Relaxed structures from a DFT study of S on O's site in SnO (P4/nmm)

They can include metastable forms and reference structures, such as a clean host or a free molecule. Learned potentials proposed many of the starting structures, and made any amorphous part.

A periodic cell (O23SSn24), relaxed in r2SCAN+rVV10:
48
Lattice="7.5891 -3.7946 4.7668 3.7946 7.5891 -4.7668 -3.7946 7.5891 4.7668" pbc="T T T"
Sn 2.821 2.912 -1.137
Sn 2.801 6.598 -1.12
Sn 6.63 6.704 -1.145
Sn 2.83 10.483 -1.134
O 4.925 2.893 -0.092
O 2.815 8.544 -0.062
O 0.771 14.184 -0.053
O 0.778 2.841 0.032
O 8.515 2.857 0.045
O 6.715 4.844 -0.03
O 4.699 6.611 -0.014
O 0.957 10.484 0.031
O 4.684 10.453 0.032
O 2.823 4.663 0.072
O 0.985 6.639 0.107
O 6.6 8.565 0.059
S 2.856 0.945 0.444
Sn 4.8 4.713 1.127
Sn 8.518 4.787 1.115
Sn 0.495 0.939 1.233
Sn 5.231 0.979 1.166
Sn 0.894 4.71 1.194
Sn 4.688 8.541 1.155
Sn 0.997 8.558 1.19
Sn 0.898 12.374 1.159
Sn 6.616 -0.897 3.546
Sn 2.898 6.529 3.517
Sn 6.557 10.377 3.537
Sn 2.929 10.51 3.505
Sn 2.8 2.824 3.621
Sn 6.711 2.891 3.616
Sn -0.953 6.569 3.624
Sn 6.645 6.591 3.638
O 3.012 8.516 4.486
O 6.498 -2.85 4.571
O 4.77 -0.838 4.746
O 6.663 1.022 4.722
O 4.772 2.848 4.686
O 2.863 4.643 4.764
O 6.699 4.746 4.841
O -0.946 4.82 4.835
O 4.727 6.528 4.755
O 1.147 6.632 4.753
O 6.562 8.476 4.753
Sn 4.776 1.001 5.894
Sn 4.74 4.692 5.921
Sn 0.997 4.789 5.936
Sn 4.748 8.505 5.867

A periodic cell (O23SSn24, charge -2), relaxed in r2SCAN+rVV10:
48
Lattice="7.5891 -3.7946 4.7668 3.7946 7.5891 -4.7668 -3.7946 7.5891 4.7668" pbc="T T T"
Sn 2.822 2.925 -1.152
Sn 2.774 6.621 -1.191
Sn 6.631 6.656 -1.158
Sn 2.82 10.447 -1.161
O 0.816 13.873 -0.419
O 4.814 2.922 -0.012
O 10.448 4.711 0.027
O 6.655 4.844 0.033
O 4.674 6.658 -0.05
O 2.766 8.552 -0.048
O 4.705 10.395 -0.007
O 0.907 10.54 0.01
O 0.871 2.905 0.067
O 8.486 2.936 0.1
O 2.816 4.741 0.052
O 0.93 6.673 0.104
O 6.641 8.521 0.064
S 2.762 0.731 0.213
Sn 0.907 12.433 1.091
Sn 5.087 0.962 1.239
Sn 0.933 4.774 1.225
Sn 4.743 4.794 1.18
Sn 8.529 4.813 1.192
Sn 0.953 8.613 1.191
Sn 4.687 8.555 1.15
Sn 0.671 1.206 1.517
Sn -1.139 6.4 3.339
Sn 6.686 -0.99 3.582
Sn 2.833 2.763 3.57
Sn 6.678 2.853 3.618
Sn 2.863 6.569 3.587
Sn 6.568 6.638 3.625
Sn 6.501 10.403 3.57
Sn 2.855 10.523 3.569
O 2.954 8.611 4.598
O 6.671 0.973 4.737
O 4.783 2.827 4.728
O 2.854 4.583 4.737
O -0.861 4.774 4.742
O 4.797 -0.909 4.751
O 6.657 4.782 4.807
O 4.656 6.565 4.803
O 6.449 8.502 4.803
O 1.288 6.647 4.948
Sn 4.793 0.96 5.899
Sn 4.731 4.708 5.93
Sn 0.997 4.778 5.93
Sn 4.691 8.574 5.971

A periodic cell (O49SSn50), relaxed in r2SCAN+rVV10:
100
Lattice="0 -11.3837 4.7668 -7.5891 3.7946 9.5336 -11.3837 3.7946 -4.7668" pbc="T T T"
Sn -12.344 2.831 -1.154
Sn -8.537 2.853 -1.163
Sn -12.376 -0.924 -1.142
Sn -8.535 -0.91 -1.147
O -10.524 -4.59 -0.009
O -12.417 -2.759 0.034
O -4.684 -2.771 -0.034
O -10.449 -0.94 -0.019
O -6.616 -0.913 -0.028
O -2.795 -0.923 0.015
O -12.343 0.945 0.028
O -8.545 0.964 -0.02
O -4.717 0.956 0.035
O -14.226 2.836 -0.003
O -10.439 2.844 -0.012
O -8.518 -2.769 0.101
Sn -10.444 0.95 1.149
Sn -2.839 0.966 1.142
Sn -10.693 -6.628 1.222
Sn -6.391 -6.65 1.217
Sn -10.491 -2.797 1.182
Sn -6.569 -2.8 1.168
Sn -2.853 -2.848 1.152
Sn -14.255 0.966 1.172
Sn -6.639 0.952 1.152
Sn -14.219 4.726 1.157
Sn -16.135 6.327 3.542
Sn -4.728 -8.548 3.609
Sn -0.964 -8.451 3.596
Sn -12.353 -4.729 3.622
Sn -8.539 -4.747 3.611
Sn -4.756 -4.707 3.608
Sn -12.345 -0.955 3.631
Sn -8.551 -0.968 3.586
Sn -4.75 -0.938 3.613
Sn -16.135 2.802 3.633
Sn -12.296 2.829 3.605
Sn -8.518 2.832 3.605
O -0.964 -10.399 4.662
O -12.341 -6.641 4.743
O -4.752 -6.641 4.721
O -10.442 -4.749 4.75
O -8.544 -2.868 4.749
O -6.665 -0.955 4.743
O -8.537 0.929 4.735
O -14.201 2.84 4.739
O -6.637 -8.549 4.752
O -2.843 -8.514 4.777
O -8.53 -6.644 4.771
O -14.249 -4.751 4.786
O -6.64 -4.739 4.77
O -2.908 -4.695 4.785
O -12.363 -2.846 4.806
O -4.77 -2.809 4.772
O -10.437 -0.972 4.762
O -14.243 -0.936 4.795
O -12.313 0.943 4.764
O -4.747 0.924 4.801
O -16.125 0.97 4.808
O -10.388 2.823 4.761
O -6.635 2.824 4.788
O -12.264 4.673 4.783
O -18.131 6.524 4.793
O -16.148 4.653 4.862
Sn -10.441 -6.646 5.909
Sn -6.629 -6.642 5.908
Sn -2.895 -6.615 5.927
Sn -10.439 -2.857 5.926
Sn -14.256 -2.847 5.933
Sn -6.658 -2.837 5.914
Sn -10.414 0.935 5.912
Sn -6.668 0.916 5.919
Sn -14.2 0.971 5.927
Sn -18.102 4.695 5.938
Sn -14.175 4.699 5.941
Sn -16.128 -0.637 8.309
Sn -4.751 -8.563 8.393
Sn -12.324 -4.828 8.355
Sn -8.533 -4.757 8.38
Sn -4.746 -4.723 8.394
Sn -8.583 -0.975 8.36
Sn -12.33 -0.909 8.353
Sn -8.541 2.801 8.357
Sn -12.292 2.879 8.371
O -12.318 -2.889 9.43
O -8.497 -6.647 9.53
O -4.755 -6.639 9.508
O -14.158 -4.888 9.519
O -10.427 -4.777 9.524
O -6.641 -4.72 9.55
O -8.571 -2.858 9.533
S -16.136 -2.843 9.481
O -10.49 -0.973 9.541
O -6.682 -0.974 9.501
O -8.607 0.872 9.514
O -14.12 -0.841 9.555
Sn -10.397 -6.665 10.695
Sn -6.63 -6.642 10.687
Sn -10.444 -2.87 10.66
Sn -6.672 -2.828 10.694

A periodic cell (O23SSn24), relaxed in HSE06:
48
Lattice="7.5891 -3.7946 4.7668 3.7946 7.5891 -4.7668 -3.7946 7.5891 4.7668" pbc="T T T"
Sn 2.825 2.935 -1.136
Sn 2.802 6.605 -1.109
Sn 6.633 6.707 -1.139
Sn 2.828 10.477 -1.116
O 4.93 2.9 -0.084
O 2.816 8.544 -0.057
O 0.78 2.848 0.034
O 8.518 2.86 0.047
O 6.717 4.851 -0.032
O 4.702 6.612 -0.018
O 4.686 10.449 0.029
O 0.954 10.481 0.029
O 0.771 14.181 -0.049
O 2.824 4.671 0.071
O 0.988 6.638 0.102
O 6.601 8.565 0.055
S 2.853 0.947 0.412
Sn 4.8 4.719 1.115
Sn 8.516 4.789 1.106
Sn 4.693 8.54 1.141
Sn 0.895 12.372 1.14
Sn 0.497 0.945 1.219
Sn 5.227 0.973 1.158
Sn 0.895 4.711 1.18
Sn 0.994 8.555 1.176
Sn 2.897 6.528 3.542
Sn 2.93 10.509 3.523
Sn 6.621 -0.891 3.565
Sn 2.803 2.821 3.628
Sn 6.708 2.886 3.632
Sn -0.954 6.55 3.622
Sn 6.642 6.591 3.645
Sn 6.56 10.379 3.559
O 3.006 8.517 4.497
O 6.498 -2.846 4.577
O 4.77 -0.837 4.745
O 6.658 1.026 4.731
O 4.77 2.845 4.689
O 2.865 4.635 4.765
O 6.7 4.745 4.837
O -0.947 4.818 4.835
O 4.729 6.525 4.759
O 1.146 6.622 4.76
O 6.554 8.471 4.754
Sn 4.773 0.999 5.885
Sn 4.741 4.689 5.906
Sn 0.999 4.782 5.924
Sn 4.743 8.508 5.856

A periodic cell (O23SSn24, charge -2), relaxed in HSE06:
48
Lattice="7.5891 -3.7946 4.7668 3.7946 7.5891 -4.7668 -3.7946 7.5891 4.7668" pbc="T T T"
Sn 2.787 6.627 -1.182
Sn 6.628 6.659 -1.155
Sn 2.814 10.447 -1.15
Sn 2.825 2.948 -1.149
O 0.816 13.851 -0.427
O 4.679 6.663 -0.05
O 0.872 2.913 0.045
O 4.817 2.936 -0.015
O 10.45 4.713 0.039
O 6.658 4.856 0.032
O 2.761 8.555 -0.045
O 4.703 10.384 -0.026
O 0.904 10.543 0.021
O 8.486 2.945 0.104
O 2.817 4.746 0.055
O 0.927 6.669 0.09
O 6.646 8.519 0.054
S 2.767 0.736 0.203
Sn 4.694 8.559 1.131
Sn 0.907 12.426 1.082
Sn 5.094 0.964 1.233
Sn 0.926 4.767 1.2
Sn 4.744 4.797 1.164
Sn 8.529 4.814 1.19
Sn 0.941 8.599 1.168
Sn 0.68 1.229 1.512
Sn -1.146 6.378 3.347
Sn 6.683 -0.997 3.606
Sn 2.839 2.767 3.575
Sn 6.671 2.842 3.636
Sn 2.867 6.567 3.604
Sn 6.572 6.646 3.648
Sn 6.499 10.408 3.587
Sn 2.855 10.526 3.593
O 2.947 8.618 4.603
O 6.657 0.97 4.74
O 4.786 2.823 4.741
O 2.86 4.574 4.741
O -0.854 4.771 4.74
O 4.791 -0.915 4.755
O 6.649 4.783 4.8
O 4.655 6.557 4.802
O 6.437 8.504 4.812
O 1.308 6.645 4.973
Sn 4.788 0.95 5.887
Sn 4.73 4.707 5.92
Sn 1.004 4.764 5.915
Sn 4.681 8.58 5.959

A periodic cell (O23SSn24), relaxed in DD-RSH-CAM:
48
Lattice="7.5891 -3.7946 4.7668 3.7946 7.5891 -4.7668 -3.7946 7.5891 4.7668" pbc="T T T"
Sn 2.834 2.981 -1.158
Sn 2.808 6.618 -1.09
Sn 6.641 6.71 -1.125
Sn 2.826 10.467 -1.097
O 4.936 2.913 -0.068
O 0.779 2.867 0.04
O 8.52 2.861 0.037
O 6.728 4.859 -0.042
O 4.711 6.619 -0.021
O 2.814 8.545 -0.042
O 6.608 8.567 0.05
O 4.69 10.446 0.022
O 0.946 10.476 0.026
O 0.763 14.166 -0.036
O 2.828 4.683 0.071
O 0.983 6.639 0.086
O 2.84 12.393 0.073
S 2.851 0.946 0.34
Sn 4.811 4.727 1.095
Sn 8.512 4.789 1.085
Sn 4.707 8.544 1.125
Sn 0.883 12.366 1.127
Sn 0.5 0.959 1.222
Sn 5.218 0.96 1.166
Sn 0.893 4.717 1.162
Sn 0.976 8.55 1.153
Sn 6.626 -0.886 3.589
Sn 2.812 2.821 3.646
Sn 6.696 2.878 3.645
Sn -0.963 6.501 3.606
Sn 2.892 6.531 3.57
Sn 6.569 10.385 3.582
Sn 2.919 10.502 3.55
Sn 6.633 6.59 3.66
O 2.999 8.516 4.533
O 6.509 -2.84 4.599
O 4.775 -0.833 4.744
O 6.652 1.032 4.738
O 4.77 2.843 4.697
O 6.545 8.464 4.747
O 2.873 4.627 4.765
O 6.69 4.738 4.824
O 4.724 6.523 4.763
O 1.152 6.604 4.772
Sn 4.75 8.511 5.842
Sn 4.773 0.997 5.87
Sn 4.739 4.688 5.888
Sn 1.005 4.775 5.906

A periodic cell (O23SSn24, charge -2), relaxed in DD-RSH-CAM:
48
Lattice="7.5891 -3.7946 4.7668 3.7946 7.5891 -4.7668 -3.7946 7.5891 4.7668" pbc="T T T"
Sn 2.832 2.975 -1.155
Sn 2.789 6.631 -1.165
Sn 6.636 6.659 -1.132
Sn 2.82 10.436 -1.133
O 0.811 13.823 -0.406
O 4.684 6.663 -0.052
O 0.871 2.928 0.034
O 4.823 2.948 -0.013
O 10.453 4.726 0.044
O 6.667 4.86 0.03
O 6.649 8.522 0.049
O 2.76 8.551 -0.041
O 4.709 10.377 -0.032
O 0.897 10.536 0.016
O 8.491 2.947 0.101
O 2.821 4.749 0.058
O 0.919 6.669 0.083
S 2.759 0.74 0.175
Sn 4.753 4.795 1.146
Sn 4.701 8.56 1.112
Sn 0.901 12.398 1.078
Sn 5.101 0.949 1.231
Sn 0.925 4.773 1.184
Sn 8.528 4.815 1.171
Sn 0.938 8.59 1.151
Sn 0.672 1.259 1.508
Sn -1.184 6.357 3.341
Sn 6.681 -0.99 3.62
Sn 2.845 2.771 3.591
Sn 6.664 2.839 3.648
Sn 2.869 6.57 3.623
Sn 6.507 10.41 3.612
Sn 2.853 10.525 3.615
Sn 6.563 6.641 3.662
O 2.952 8.626 4.623
O 6.652 0.976 4.745
O 4.788 2.825 4.741
O 2.858 4.567 4.74
O -0.857 4.758 4.728
O 4.796 -0.909 4.764
O 6.646 4.782 4.799
O 4.648 6.554 4.798
O 6.427 8.494 4.81
O 1.333 6.643 4.991
Sn 4.786 0.955 5.864
Sn 4.726 4.708 5.896
Sn 1.002 4.768 5.895
Sn 4.688 8.585 5.95
